Magnetic moments of HfNiGe (Pnma)

The starting structure is Materials Project mp-1102702.

Method
VASP relaxed the atoms and the lattice in PBE, with PBE PAW potentials (Ni_pv, Ge_d, Hf_pv), a 520 eV cutoff, Gaussian smearing of 0.1 eV and 4×7×4 k-points along the computed cell's own vectors. The spins are collinear and spin–orbit coupling is left out, so no moment has an orbital part. An atom's moment is the part within a sphere round it, so the atoms' moments needn't add up to the cell's.

Computing times, on virtual CPUs of a shared Intel Xeon server
Method | k-points | Work | Runs | Total CPU time
PBE (VASP) | 4×7×4 | 1 cell of 12 atoms, relaxed | 8 | 5.7 h
A total includes any relaxation, mostly from another method's geometry, and further runs for band edges, spin states, other properties or references, whose cells and meshes can differ.

The PBE formation energy is against the pure elements, each relaxed by the same method, and has no fitted corrections. In a test on known compounds, such values lay typically 0.05 eV per atom from measured enthalpies, and over 0.18 in one case of ten. It doesn't show whether the crystal is stable against other compounds.

Structure
The crystal is orthorhombic, Pnma (No. 62), with a = 6.517 Å, b = 3.873 Å, c = 7.321 Å. These and the sites are of the conventional cell, and the computed one has 12 atoms.

Element | Site | Position | Spin moment in PBE (μB)
Ni | 4c | 0.1398, 1/4, 0.4375 | 0.00
Ge | 4c | 0.2646, 1/4, 0.1157 | 0.00
Hf | 4c | 0.0192, 1/4, 0.8105 | 0.00

Results
Property | Method and value
Net spin moment of the 12-atom cell | PBE gives 0.00 μB
Formation energy | PBE gives −0.738 eV/atom
Volume | PBE gives 15.40 Å³ per atom

In PBE the state given has no atom with a moment of 0.1 μB or more, and no gap or one of under 0.1 eV. Its spins started with sizes of 1.5 μB on Ni. The crystal was first relaxed from a start with parallel spins, and two other patterns of signs were then tried at that geometry. Both ended with much the same moments as the first. An order that wasn't tried may lie lower. The relaxation kept the symmetry of the atoms and their starting spins. Any distortions of under 0.02 Å were then averaged out.